TaVMn (Imma)

The starting structure is a calculated one from the Alexandria database (agm005691754).

Method
PBEsol: plane-wave DFT (VASP), gave the structure
SevenNet-l3i5: machine-learned potential, relaxed for itself
r2SCAN: meta-GGA DFT (VASP), at the PBEsol geometry
MVS: meta-GGA DFT (VASP), at the PBEsol geometry

Computing times, on virtual CPUs of a shared Intel Xeon server
Method | k-points | One run
PBEsol (VASP) | 11×11×11 | not given
r2SCAN (VASP) | 11×11×11 | not given
MVS (VASP) | 11×11×11 | not given
SevenNet-l3i5 | n/a | under 1 s on 1 CPU
PBEsol+DMFT (w2dynamics) | 10×10×10 | 9.8 min on 8 CPUs
One run is the wall time to compute the 6-atom cell from scratch, at fixed geometry with those k-points, plus any analysis of its bands, orbitals and charges, which differs between methods. DMFT's k-points and times are for primitive cells, which can have fewer atoms, and one run covers its bands and all the iterations of its loop.

The properties listed below are for a state with no moment on Mn. The formation energy's elemental references include antiferromagnetic fcc Mn. MVS is the meta-GGA “made very simple”, a forerunner of SCAN. The density of states is a broadened average over interpolated bands, and can be 20% or more from the value at the Fermi level itself.

Structure
The crystal is orthorhombic (Imma). Its primitive cell in JSON:
{"lattice_angstrom": [[-2.4589, 2.4619, 3.3798], [2.4589, -2.4619, 3.3798], [2.4589, 2.4619, -3.3798]], "species": ["V", "V", "Mn", "Mn", "Ta", "Ta"], "fractional": [[0.5, 0.5, 0.5], [0.5, 0.0, 0.0], [0.0, 0.0, 0.0], [0.5, 0.0, 0.5], [0.8794, 0.6294, 0.25], [0.1206, 0.3706, 0.75]]}

Stability
At 0 K, SevenNet-l3i5 finds no imaginary vibration in a supercell of 48 atoms.

Properties
Property | Method and value
Formation energy (eV/atom) | PBEsol gives −0.257, SevenNet-l3i5 gives −0.286
Volume per atom (Å³) | PBEsol gives 13.64, SevenNet-l3i5 gives 14.27
Bulk modulus (GPa) | SevenNet-l3i5 gives 210
Density of states at E_F (states/eV per atom) | PBEsol gives 1.07, r2SCAN gives 0.88, MVS gives 0.92

It has no band gap in PBEsol, and the states at the Fermi level are mainly Mn d and V d. Dynamical mean-field theory (PBEsol+DMFT in w2dynamics; U = 6 eV and J = 0.76 eV on Mn d; U = 4.9 eV and J = 0.64 eV on V d) describes the paramagnet at 600 K. Such results depend on U and J. The paramagnet is a Fermi liquid. It has a mass enhancement of 1.4 and no large unscreened d moment.